Crystal record: Sc2CuS4 (I4/mmm)

Sc2CuS4 was built from La2CuS4 (I4/mmm; itself made from La2NiO4 by substitution) by replacing La by Sc.

Method
Structure relaxed by PBEsol in the program VASP. Relaxed separately: the machine-learned potential SevenNet-0.

Computing times, on virtual CPUs of a shared server
Method | k-points | One run
PBEsol (VASP) | 8×8×8 | 82 s on 2 CPUs
SevenNet-0 | n/a | under 1 s on 1 CPU
One run is the wall time to compute the 7-atom cell from scratch, at fixed geometry with those k-points, plus any analysis of its bands, orbitals and charges, which differs between methods.

A machine-learned potential finds that this structure, once disturbed, distorts and gains at least 331 meV per atom. The density of states is a broadened average over interpolated bands, and can be 20% or more from the value at the Fermi level itself. The orbitals' densities at the program's own Fermi level add up to more than the PBEsol density of states. Two such values in three are over 10% too low, and some by half. The formation energy's elemental references include the S8 molecule.

Structure
data_Sc2CuS4
_symmetry_space_group_name_H-M 'I4/mmm'
_symmetry_Int_Tables_number 139
_cell_length_a 4.315
_cell_length_b 4.315
_cell_length_c 13.621
_cell_angle_alpha 90
_cell_angle_beta 90
_cell_angle_gamma 90
loop_
_atom_site_label
_atom_site_fract_x
_atom_site_fract_y
_atom_site_fract_z
S1 0 0 0.1894
S2 0 0.5 0
Cu1 0 0 0
Sc1 0 0 0.3681

Properties
Formation energy (eV/atom): PBEsol gives −1.015, SevenNet-0 gives −1.029
Volume per atom (Å³): PBEsol gives 18.11, SevenNet-0 gives 18.81
Density of states at E_F (states/eV per atom): PBEsol gives 0.24

It has no band gap in PBEsol, and the states at the Fermi level are mainly S p and Cu d.

Stability
At 0 K, SevenNet-0 finds it unstable, with imaginary vibration at the zone centre (down to 145i cm⁻¹).